Relaxed structures: Zr2TaIn

In Zr2TaIn, every Ta atom was replaced by V, Mo or W. Each began in the structure of Zr2TaIn, and the atoms and the lattice relaxed within its symmetry.

Zr2TaIn (P4/mmm), relaxed in LDA (GPAW):
{"group": "P4/mmm", "cell": {"a": 3.482, "c": 6.566}, "sites": [["In", "1d", 0.5, 0.5, 0.5], ["Ta", "1c", 0.5, 0.5, 0], ["Zr", "2g", 0, 0, 0.2361]]}

Zr2TaIn (P4/mmm), relaxed in r2SCAN (our DFT code):
{"group": "P4/mmm", "cell": {"a": 3.537, "c": 6.818}, "sites": [["In", "1d", 0.5, 0.5, 0.5], ["Ta", "1c", 0.5, 0.5, 0], ["Zr", "2g", 0, 0, 0.2346]]}

Zr2TaIn (P4/mmm), relaxed in MS-PBEl (VASP):
{"group": "P4/mmm", "cell": {"a": 3.528, "c": 6.806}, "sites": [["In", "1d", 0.5, 0.5, 0.5], ["Ta", "1c", 0.5, 0.5, 0], ["Zr", "2g", 0, 0, 0.2335]]}

Zr2TaIn (P4/mmm), relaxed in HSE06 (our DFT code):
{"group": "P4/mmm", "cell": {"a": 3.53, "c": 6.853}, "sites": [["In", "1d", 0.5, 0.5, 0.5], ["Ta", "1c", 0.5, 0.5, 0], ["Zr", "2g", 0, 0, 0.2331]]}

Zr2VIn (P4/mmm), relaxed in LDA (GPAW):
{"group": "P4/mmm", "cell": {"a": 3.369, "c": 6.655}, "sites": [["In", "1d", 0.5, 0.5, 0.5], ["V", "1c", 0.5, 0.5, 0], ["Zr", "2g", 0, 0, 0.2242]]}

Zr2VIn (P4/mmm), relaxed in r2SCAN (our DFT code):
{"group": "P4/mmm", "cell": {"a": 3.44, "c": 6.843}, "sites": [["In", "1d", 0.5, 0.5, 0.5], ["V", "1c", 0.5, 0.5, 0], ["Zr", "2g", 0, 0, 0.2238]]}

Zr2VIn (P4/mmm), relaxed in HSE06 (our DFT code):
{"group": "P4/mmm", "cell": {"a": 3.425, "c": 6.883}, "sites": [["In", "1d", 0.5, 0.5, 0.5], ["V", "1c", 0.5, 0.5, 0], ["Zr", "2g", 0, 0, 0.2208]]}

Zr2MoIn (P4/mmm), relaxed in LDA (GPAW):
{"group": "P4/mmm", "cell": {"a": 3.412, "c": 6.587}, "sites": [["In", "1d", 0.5, 0.5, 0.5], ["Mo", "1c", 0.5, 0.5, 0], ["Zr", "2g", 0, 0, 0.2265]]}

Zr2MoIn (P4/mmm), relaxed in r2SCAN (our DFT code):
{"group": "P4/mmm", "cell": {"a": 3.482, "c": 6.751}, "sites": [["In", "1d", 0.5, 0.5, 0.5], ["Mo", "1c", 0.5, 0.5, 0], ["Zr", "2g", 0, 0, 0.225]]}

Zr2MoIn (P4/mmm), relaxed in HSE06 (our DFT code):
{"group": "P4/mmm", "cell": {"a": 3.47, "c": 6.762}, "sites": [["In", "1d", 0.5, 0.5, 0.5], ["Mo", "1c", 0.5, 0.5, 0], ["Zr", "2g", 0, 0, 0.2236]]}

Zr2WIn (P4/mmm), relaxed in LDA (GPAW):
{"group": "P4/mmm", "cell": {"a": 3.413, "c": 6.616}, "sites": [["In", "1d", 0.5, 0.5, 0.5], ["W", "1c", 0.5, 0.5, 0], ["Zr", "2g", 0, 0, 0.2279]]}

Zr2WIn (P4/mmm), relaxed in r2SCAN (our DFT code):
{"group": "P4/mmm", "cell": {"a": 3.478, "c": 6.779}, "sites": [["In", "1d", 0.5, 0.5, 0.5], ["W", "1c", 0.5, 0.5, 0], ["Zr", "2g", 0, 0, 0.2265]]}

Zr2WIn (P4/mmm), relaxed in MS-PBEl (VASP):
{"group": "P4/mmm", "cell": {"a": 3.465, "c": 6.8}, "sites": [["In", "1d", 0.5, 0.5, 0.5], ["W", "1c", 0.5, 0.5, 0], ["Zr", "2g", 0, 0, 0.2258]]}

Zr2WIn (P4/mmm), relaxed in HSE06 (our DFT code):
{"group": "P4/mmm", "cell": {"a": 3.466, "c": 6.796}, "sites": [["In", "1d", 0.5, 0.5, 0.5], ["W", "1c", 0.5, 0.5, 0], ["Zr", "2g", 0, 0, 0.2262]]}

Zr2VIn (P4/mmm), held on the lattice of Zr2TaIn, spin-polarized, relaxed in PBEsol (our DFT code):
{"group": "P4/mmm", "cell": {"a": 3.509, "c": 6.69}, "sites": [["In", "1d", 0.5, 0.5, 0.5], ["V", "1c", 0.5, 0.5, 0], ["Zr", "2g", 0, 0, 0.2251]]}

Zr2VIn (P4/mmm), held on the lattice of Zr2TaIn, spin-polarized, relaxed in LDA (GPAW) (doubtful):
{"group": "P4/mmm", "cell": {"a": 3.482, "c": 6.566}, "sites": [["In", "1d", 0.5, 0.5, 0.5], ["V", "1c", 0.5, 0.5, 0], ["Zr", "2g", 0, 0, 0.2258]]}

Zr2VIn (P4/mmm), held on the lattice of Zr2TaIn, spin-polarized, relaxed in r2SCAN (our DFT code) (doubtful):
{"group": "P4/mmm", "cell": {"a": 3.537, "c": 6.818}, "sites": [["In", "1d", 0.5, 0.5, 0.5], ["V", "1c", 0.5, 0.5, 0], ["Zr", "2g", 0, 0, 0.2328]]}

Zr2VIn (P4/mmm), held on the lattice of Zr2TaIn, spin-polarized, relaxed in HSE06 (our DFT code) (doubtful):
{"group": "P4/mmm", "cell": {"a": 3.53, "c": 6.853}, "sites": [["In", "1d", 0.5, 0.5, 0.5], ["V", "1c", 0.5, 0.5, 0], ["Zr", "2g", 0, 0, 0.2328]]}
